Relaxed structures: In3GaSe4

In In3GaSe4, one Ga atom in 4 was replaced by Al or Hg. All runs used one cell of 32 atoms, in which the atoms and the lattice relaxed.

Al substituting for Ga in In3GaSe4 (P3m1), 1 in 4, relaxed in PBE+D3(BJ) (VASP):
{"group": "P3m1", "cell": {"a": 7.918, "c": 16.716}, "sites": [["Al", "1a", 0, 0, 0.6592], ["Ga", "3d", 0.0022, 0.5011, 0.6689], ["In", "1a", 0, 0, 0.8181], ["In", "1b", "1/3", "2/3", 0.1676], ["In", "1b", "1/3", "2/3", 0.3342], ["In", "3d", 0.3334, 0.1667, 0.1678], ["In", "3d", 0.3336, 0.1668, 0.3345], ["In", "3d", 0.501, 0.0019, 0.8261], ["Se", "1a", 0, 0, 0.0884], ["Se", "1a", 0, 0, 0.4141], ["Se", "1b", "1/3", "2/3", 0.6014], ["Se", "1b", "1/3", "2/3", 0.9038], ["Se", "3d", 0.0003, 0.5001, 0.4141], ["Se", "3d", 0.3289, 0.1644, 0.9035], ["Se", "3d", 0.3342, 0.1671, 0.6012], ["Se", "3d", 0.5001, 0.0001, 0.0883]]}

Hg substituting for Ga in In3GaSe4 (P3m1), 1 in 4, spin-polarized, relaxed in PBE+D3(BJ) (VASP):
{"group": "P3m1", "cell": {"a": 7.993, "c": 16.471}, "sites": [["Ga", "3d", 0.506, 0.0121, 0.6609], ["Hg", "1a", 0, 0, 0.676], ["In", "1a", 0, 0, 0.8384], ["In", "1b", "1/3", "2/3", 0.1664], ["In", "1b", "1/3", "2/3", 0.3361], ["In", "3d", 0.3333, 0.1666, 0.3367], ["In", "3d", 0.3339, 0.167, 0.1672], ["In", "3d", 0.5019, 0.0039, 0.8213], ["Se", "1a", 0, 0, 0.0884], ["Se", "1a", 0, 0, 0.4156], ["Se", "1b", "1/3", "2/3", 0.6046], ["Se", "1b", "1/3", "2/3", 0.8982], ["Se", "3d", 0.0005, 0.5003, 0.4154], ["Se", "3d", 0.3435, 0.1718, 0.9072], ["Se", "3d", 0.3451, 0.1725, 0.5956], ["Se", "3d", 0.5001, 0.0002, 0.0876]]}
